Relaxed structures: Ni3TeP3Cl3

A uniaxial stress strained Ni3TeP3Cl3 along [0001]. Positive strain is tensile. Indices refer to the conventional cell of the ordered crystal (R3). The atoms and the rest of the lattice relaxed, so that the only stress is the imposed one.

Ni3TeP3Cl3 (R3), relaxed in LDA (CP2K):
{"group": "R3", "cell": {"a": 5.717, "c": 20.553}, "sites": [["Cl", "9b", 0.0171, 0.6743, 0.5238], ["Ni", "3a", 0, 0, 0.0377], ["Ni", "3a", 0, 0, 0.4647], ["Ni", "3a", 0, 0, 0.7858], ["P", "9b", 0.0068, 0.3178, 0.4011], ["Te", "3a", 0, 0, 0.3056]]}

Ni3TeP3Cl3 (R3), -1.6% uniaxial strain along [0001], relaxed in PBE+D3(BJ) (VASP):
{"group": "R3", "cell": {"a": 5.842, "c": 19.768}, "sites": [["Cl", "9b", 0.0233, 0.6812, 0.5293], ["Ni", "3a", 0, 0, 0.0343], ["Ni", "3a", 0, 0, 0.4654], ["Ni", "3a", 0, 0, 0.7845], ["P", "9b", 0.0073, 0.3181, 0.3977], ["Te", "3a", 0, 0, 0.3032]]}

Ni3TeP3Cl3 (R3), -1.6% uniaxial strain along [0001], relaxed in LDA (CP2K):
{"group": "R3", "cell": {"a": 5.737, "c": 20.23}, "sites": [["Cl", "9b", 0.0198, 0.6769, 0.5249], ["Ni", "3a", 0, 0, 0.0373], ["Ni", "3a", 0, 0, 0.4648], ["Ni", "3a", 0, 0, 0.7855], ["P", "9b", 0.0064, 0.3182, 0.4005], ["Te", "3a", 0, 0, 0.3047]]}

Ni3TeP3Cl3 (R3), -0.8% uniaxial strain along [0001], relaxed in PBE+D3(BJ) (VASP):
{"group": "R3", "cell": {"a": 5.83, "c": 19.928}, "sites": [["Cl", "9b", 0.0088, 0.6535, 0.8045], ["Ni", "3a", 0, 0, 0.2153], ["Ni", "3a", 0, 0, 0.5347], ["Ni", "3a", 0, 0, 0.9655], ["P", "9b", 0.0232, 0.349, 0.2687], ["Te", "3a", 0, 0, 0.6965]]}

Ni3TeP3Cl3 (R3), -0.8% uniaxial strain along [0001], relaxed in LDA (CP2K):
{"group": "R3", "cell": {"a": 5.726, "c": 20.395}, "sites": [["Cl", "9b", 0.0184, 0.6756, 0.5243], ["Ni", "3a", 0, 0, 0.0375], ["Ni", "3a", 0, 0, 0.4648], ["Ni", "3a", 0, 0, 0.7856], ["P", "9b", 0.0066, 0.3179, 0.4008], ["Te", "3a", 0, 0, 0.3051]]}

Ni3TeP3Cl3 (R3), +0.8% uniaxial strain along [0001], relaxed in PBE+D3(BJ) (VASP):
{"group": "R3", "cell": {"a": 5.808, "c": 20.25}, "sites": [["Cl", "9b", 0.0087, 0.6559, 0.8056], ["Ni", "3a", 0, 0, 0.215], ["Ni", "3a", 0, 0, 0.5348], ["Ni", "3a", 0, 0, 0.965], ["P", "9b", 0.0245, 0.3498, 0.2681], ["Te", "3a", 0, 0, 0.6957]]}

Ni3TeP3Cl3 (R3), +0.8% uniaxial strain along [0001], relaxed in LDA (CP2K):
{"group": "R3", "cell": {"a": 5.707, "c": 20.724}, "sites": [["Cl", "9b", 0.0065, 0.6825, 0.1435], ["Ni", "3a", 0, 0, 0.2141], ["Ni", "3a", 0, 0, 0.5354], ["Ni", "3a", 0, 0, 0.962], ["P", "9b", 0.0228, 0.3492, 0.2652], ["Te", "3a", 0, 0, 0.6939]]}

Ni3TeP3Cl3 (R3), +1.6% uniaxial strain along [0001], relaxed in PBE+D3(BJ) (VASP):
{"group": "R3", "cell": {"a": 5.797, "c": 20.41}, "sites": [["Cl", "9b", 0.0086, 0.657, 0.8062], ["Ni", "3a", 0, 0, 0.2149], ["Ni", "3a", 0, 0, 0.5348], ["Ni", "3a", 0, 0, 0.9647], ["P", "9b", 0.0251, 0.3502, 0.2678], ["Te", "3a", 0, 0, 0.6953]]}

Ni3TeP3Cl3 (R3), +1.6% uniaxial strain along [0001], relaxed in LDA (CP2K):
{"group": "R3", "cell": {"a": 5.699, "c": 20.888}, "sites": [["Cl", "9b", 0.0054, 0.6813, 0.1441], ["Ni", "3a", 0, 0, 0.214], ["Ni", "3a", 0, 0, 0.5355], ["Ni", "3a", 0, 0, 0.9618], ["P", "9b", 0.0231, 0.3494, 0.2649], ["Te", "3a", 0, 0, 0.6933]]}

Ni3TeP3Cl3 (R3), +1.6% uniaxial strain along [0001], other dimensions held, relaxed in PBE+D3(BJ) (VASP):
{"group": "R3", "cell": {"a": 5.818, "c": 20.41}, "sites": [["Cl", "9b", 0.019, 0.6769, 0.5268], ["Ni", "3a", 0, 0, 0.0361], ["Ni", "3a", 0, 0, 0.4652], ["Ni", "3a", 0, 0, 0.7848], ["P", "9b", 0.0077, 0.316, 0.399], ["Te", "3a", 0, 0, 0.3049]]}

Ni3TeP3Cl3 (R3), +1.6% uniaxial strain along [0001], other dimensions held, relaxed in LDA (CP2K):
{"group": "R3", "cell": {"a": 5.717, "c": 20.888}, "sites": [["Cl", "9b", 0.0059, 0.682, 0.1444], ["Ni", "3a", 0, 0, 0.2143], ["Ni", "3a", 0, 0, 0.5355], ["Ni", "3a", 0, 0, 0.961], ["P", "9b", 0.0231, 0.3497, 0.2648], ["Te", "3a", 0, 0, 0.6931]]}
